Trigonal HfWNbC3 from first principles

HfWNbC3 was derived from HfWVC3 (P3m1; itself made from TiWTaC3 by substitution) by replacing V by Nb.

Structure relaxed by PBE in the program VASP. Relaxed separately: the machine-learned potential PET-OMat-S.

Computing times, on virtual CPUs of a shared server
Method | k-points | One run
PBE (VASP) | 14×14×5 | 1.7 min on 1 CPU
r2SCAN (VASP) | 14×14×5 | 3.8 min on 1 CPU
PET-OMat-S | n/a | under 1 s on 1 CPU
One run is the wall time to compute the 6-atom cell from scratch, at fixed geometry with those k-points, plus any analysis of its bands, orbitals and charges, which differs between methods.

The formation energy's elemental references include diamond-cubic C. The plasma energy is the unscreened one, from the bands' slopes on the Fermi surface, which was sampled on a fine grid of its own, and not on the k-mesh. It is not the plasmon's energy, which is shifted by transitions between bands. Among metals that have been measured, Drude fits to optical data mostly come within 10% of such values for simple and noble metals. They are up to about 40% lower for transition metals and their compounds, and lower still for strongly correlated ones. The mean over directions is a root mean square. Spin-orbit coupling can matter with Hf and W: in tests on metals with 5d elements, it lowered the plasma energy by 5% typically and 17% at most. The product ρλ of resistivity and mean free path follows from the Fermi surface alone, which was sampled on a fine grid of its own, and not on the k-mesh. It assumes one mean free path λ for all electrons, and gives neither ρ nor λ by itself. The smaller it is, the less resistivity a thin film's or wire's surfaces add. As a guide to real films it is rough: among metals that have been measured, fits to resistivity against thickness match it for some, and are larger for most, at times tenfold. The mean over directions is a harmonic one. Spin-orbit coupling can matter with Hf and W: in tests on W and Pt, it raised ρλ by 10 to 25%.

Method | Formation energy (eV/atom) | Volume per atom (Å³) | Drude plasma energy (mean over directions), in eV | Resistivity times mean free path, ρλ (mean over directions), in 10⁻¹⁶ Ω m²
PBE | −0.514 | 11.34 | 4.63 | 13.1
PET-OMat-S | −0.479 | 11.43 | n/a | n/a

It has no band gap in PBE, and the states at the Fermi level are mainly W d and Nb d.

At 0 K, PET-OMat-S finds it unstable, with imaginary vibration in a supercell of 24 atoms (down to 54i cm⁻¹).

The crystal is trigonal (P3m1). Its primitive cell in POSCAR format:
HfWNbC3
1.0
3.1811 0 0
-1.5906 2.7549 0
0 0 7.7664
C Nb Hf W
3 1 1 1
Direct
0.3333 0.6667 0.6792
0 0 0.993
0.6667 0.3333 0.3275
0.3333 0.6667 0.1586
0 0 0.5024
0.6667 0.3333 0.8392